Crystal record: Hf2Zr5TiC4N4 (C2/m)

This crystal was modelled from HfTi3C2N2 (R-3m; itself made from TiN by substitution) by replacing 83.3% of the Ti by Zr in an ordered pattern.

Structure relaxed by r2SCAN in our DFT code. Relaxed separately: PBEsol (our DFT code) and the machine-learned potential PET-OMat-S.

Computing times, on virtual CPUs of a shared Intel Xeon server
Method | k-points | One run
r2SCAN (our DFT code) | 9×6×9 | 1.7 min on 4 CPUs
r2SCAN (VASP) | 9×6×9 | not given
PBEsol (our DFT code) | 9×6×9 | 2.3 min on 2 CPUs
HSE06 (our DFT code) | 9×6×9 | 3.7 min on 16 CPUs
HISS (our DFT code) | 9×6×9 | 3.5 min on 16 CPUs
PET-OMat-S | n/a | under 1 s on 1 CPU
One run is the wall time to compute the 16-atom cell from scratch, at fixed geometry with those k-points, plus any analysis of its bands, orbitals and charges, which differs between methods.

The formation energy's elemental references include diamond-cubic C. The density of states is a broadened average over interpolated bands, and can be 20% or more from the value at the Fermi level itself.

Property | Method and value
Formation energy (eV/atom) | r2SCAN gives −1.521, PBEsol gives −1.439, PET-OMat-S gives −1.388
Volume per atom (Å³) | r2SCAN gives 12.14, PBEsol gives 11.87, PET-OMat-S gives 12.19
Bulk modulus (GPa) | PBEsol gives 255, PET-OMat-S gives 229
Density of states within 0.4 eV of E_F (states/eV per atom) | r2SCAN gives 0.29, PBEsol gives 0.30
Shear modulus (GPa) | PBEsol gives 182, PET-OMat-S gives 152

It has no band gap in r2SCAN, and the states at the Fermi level are mainly Zr d and Ti d. It has none in HSE06 or HISS either.

At 0 K, PBEsol finds no imaginary vibration at the zone centre. Its r2SCAN energy of mixing from HfTi3C2N2 and HfZr3C2N2 in the R-3m structure is +22 meV/atom.

Monoclinic, C2/m (No. 12), with a = 21.269 Å, b = 3.255 Å, c = 5.633 Å, β = 95.1°
C 4i (0.1859, 0, 0.561), 4i (0.6861, 0, 0.063)
N 4i (0.4414, 0, 0.307), 4i (0.0578, 0, 0.180)
Zr 4i (0.6247, 0, 0.373), 4i (0.8764, 0, 0.123), 2c (0, 0, 1/2)
Ti 2b (0, 1/2, 0)
Hf 4i (0.2502, 0, 0.250)